Tetragonal CaAgS2 from first principles

This crystal was built from CaAgSe2 (P4/mmm) by replacing Se by S.

Method
We optimised the atoms and lattice with plane-wave r2SCAN in VASP, keeping the symmetry. We then ran the hybrid HSE06 (VASP) on the result. For comparison we relaxed it with PBEsol (GPAW).

Computing times, on virtual CPUs of a shared Intel Xeon server
Method | k-points | One run
r2SCAN (VASP) | 9×9×7 | not given
r2SCAN (GPAW) | 9×9×7 | 1.9 min on 6 CPUs
PBEsol (GPAW) | 9×9×7 | 86 s on 2 CPUs
r2SCAN-L (VASP) | 9×9×7 | not given
TPSS (VASP) | 9×9×7 | not given
HSE06 (VASP) | 8×8×6 | not given
RPA@r2SCAN (VASP) | n/a | not given
One run is the wall time to compute the 4-atom cell from scratch, at fixed geometry with those k-points, plus any analysis of its bands, orbitals and charges, which differs between methods. HSE06 (VASP) takes its exact exchange from every second k-point along each axis. The RPA's time for a cell covers about twenty starts of its program, on the primitive cell and several k-meshes, which count as one run.

A machine-learned potential finds that this structure, once disturbed, distorts and gains at least 57 meV per atom. The formation energy's elemental references include the S8 molecule. The Fermi velocity is from interpolated bands, which at times puts it 10 to 20% too low. HSE06 tends to make a metal's bands too wide and its moments too large, so a GGA is often nearer to measurement. The density of states is a broadened average over interpolated bands, and can be 20% or more from the value at the Fermi level itself.

Properties
Property | r2SCAN | HSE06 | PBEsol
Formation energy (eV/atom) | −1.173 | n/a | −1.036
Volume per atom (Å³) | 20.78 | n/a | 19.98
Density of states at E_F (states/eV per atom) | 0.34 | 0.25 | 0.32
Mean Fermi velocity (10⁵ m/s) | 6.4 | 9.2 | 6.7

It has no band gap in r2SCAN, and the states at the Fermi level are mainly S p and Ag d. It has none in HSE06 either.

Stability
At 0 K, the machine-learned potential SevenNet-l3i5 finds it unstable, with imaginary vibration in a supercell of 32 atoms (down to 104i cm⁻¹). The RPA's numerical error is about 5 meV per atom in a crystal with a clear gap and 15 in one without, or at times three times that, so it doesn't resolve smaller differences. In RPA@r2SCAN (VASP), at the r2SCAN geometry, this crystal's formation energy from the elements is −1.172 eV/atom.

Structure
The crystal is tetragonal (P4/mmm). Its primitive cell in JSON:
{"lattice_angstrom": [[3.8885, 0.0, 0.0], [0.0, 3.8885, 0.0], [0.0, 0.0, 5.4971]], "species": ["Ca", "S", "S", "Ag"], "fractional": [[0.5, 0.5, 0.5], [0.0, 0.0, 0.5], [0.5, 0.5, 0.0], [0.0, 0.0, 0.0]]}